Relaxed structures: InAlO3

In InAlO3, every In atom was replaced by Sc or Ga. Each began in the structure of InAlO3, and the atoms and the lattice relaxed within its symmetry.

ScAlO3 (R32), held on the lattice of InAlO3, relaxed in PBEsol (Quantum ESPRESSO):
{"group": "R32", "cell": {"a": 5.184, "c": 13.594}, "sites": [["Al", "6c", 0, 0, 0.1029], ["O", "9d", 0, 0.2808, 0], ["O", "9e", 0, 0.6747, 0.5], ["Sc", "6c", 0, 0, 0.3927]]}
